Triclinic In6Te3SeS4 from first principles

In6Te3SeS4 was derived from In3Se2S2 (C2/m) by replacing 75% of the Se by Te in an ordered pattern.

The geometry is from r2SCAN (VASP, 450 eV cutoff). Values from PBEsol (VASP) and the machine-learned potential PET-OMat-S follow a separate relaxation.

Computing times, on virtual CPUs of a shared Intel Xeon server
Method | k-points | One run
r2SCAN (VASP) | 6×5×5 | not given
r2SCAN (GPAW) | 6×5×5 | 14 min on 8 CPUs
PBEsol (VASP) | 6×5×5 | not given
PET-OMat-S | n/a | under 1 s on 1 CPU
One run is the wall time to compute the 14-atom cell from scratch, at fixed geometry with those k-points, plus any analysis of its bands, orbitals and charges, which differs between methods.

The formation energy's elemental references include the S8 molecule. The density of states is a broadened average over interpolated bands, and can be 20% or more from the value at the Fermi level itself.

The crystal is triclinic (P1). Its primitive cell in fractional coordinates:
a, b, c = 6.865, 7.978, 8.08 Å; α, β, γ = 119.52°, 104.61°, 73.2°
S 0.27 0.1296 0.8962
S 0.2656 0.6314 0.8942
S 0.7326 0.8676 0.1036
S 0.7334 0.371 0.1066
Te 0.7676 0.8631 0.61
Te 0.7627 0.3703 0.618
Te 0.2302 0.1346 0.3859
Se 0.2541 0.6198 0.3673
In 0.9958 0.9971 0.9995
In 0.0015 0.5112 0.0173
In 0.4834 0.7444 0.2361
In 0.4866 0.2515 0.2413
In 0.5119 0.2527 0.7651
In 0.5045 0.7557 0.7588

Property | r2SCAN | PBEsol | PET-OMat-S
Formation energy (eV/atom) | −0.546 | −0.413 | −0.397
Volume per atom (Å³) | 26.10 | 25.22 | 26.91
Bulk modulus (GPa) | n/a | n/a | 36
Density of states within 0.4 eV of E_F (states/eV per atom) | 0.22 | 0.23 | n/a

It has no band gap in r2SCAN.

At 0 K, PET-OMat-S finds a vibration that is very soft or unstable. Its r2SCAN energy of mixing from In3Se2S2 and In3Te2S2 in the C2/m structure is +3 meV/atom.